Relaxed structures: Ca4Te3Se

In Ca4Te3Se, one Ca atom in 16 (next to 2 Se and 4 Te) was replaced by Sr, Y or Pb. All runs used one cell of 32 atoms, in which the atoms and the lattice relaxed.

Sr substituting for Ca (next to 2 Se and 4 Te) in Ca4Te3Se (Pm-3m), 1 in 16, relaxed in PBEsol (Quantum ESPRESSO):
{"group": "I4/mmm", "cell": {"a": 12.448, "c": 12.421}, "sites": [["Ca", "2b", 0, 0, 0.5], ["Ca", "4c", 0, 0.5, 0], ["Ca", "8h", 0.2495, 0.2495, 0.5], ["Ca", "16n", 0, 0.251, 0.2507], ["Se", "4d", 0, 0.5, 0.25], ["Se", "4e", 0, 0, 0.2547], ["Sr", "2a", 0, 0, 0], ["Te", "8f", 0.25, 0.25, 0.25], ["Te", "8i", 0, 0.2551, 0], ["Te", "8j", 0, 0.25, 0.5]]}

Y substituting for Ca (next to 2 Se and 4 Te) in Ca4Te3Se (Pm-3m), 1 in 16, spin-polarized, relaxed in PBEsol (Quantum ESPRESSO):
{"group": "I4/mmm", "cell": {"a": 12.359, "c": 12.346}, "sites": [["Ca", "2b", 0, 0, 0.5], ["Ca", "4c", 0, 0.5, 0], ["Ca", "8h", 0.2497, 0.2497, 0.5], ["Ca", "16n", 0, 0.2516, 0.2501], ["Se", "4d", 0, 0.5, 0.25], ["Se", "4e", 0, 0, 0.2395], ["Te", "8f", 0.25, 0.25, 0.25], ["Te", "8i", 0, 0.2472, 0], ["Te", "8j", 0, 0.2494, 0.5], ["Y", "2a", 0, 0, 0]]}

Pb substituting for Ca (next to 2 Se and 4 Te) in Ca4Te3Se (Pm-3m), 1 in 16, relaxed in PBEsol (Quantum ESPRESSO):
{"group": "I4/mmm", "cell": {"a": 12.432, "c": 12.417}, "sites": [["Ca", "2b", 0, 0, 0.5], ["Ca", "4c", 0, 0.5, 0], ["Ca", "8h", 0.2497, 0.2497, 0.5], ["Ca", "16n", 0, 0.2505, 0.2503], ["Pb", "2a", 0, 0, 0], ["Se", "4d", 0, 0.5, 0.25], ["Se", "4e", 0, 0, 0.2537], ["Te", "8f", 0.25, 0.25, 0.25], ["Te", "8i", 0, 0.2532, 0], ["Te", "8j", 0, 0.25, 0.5]]}
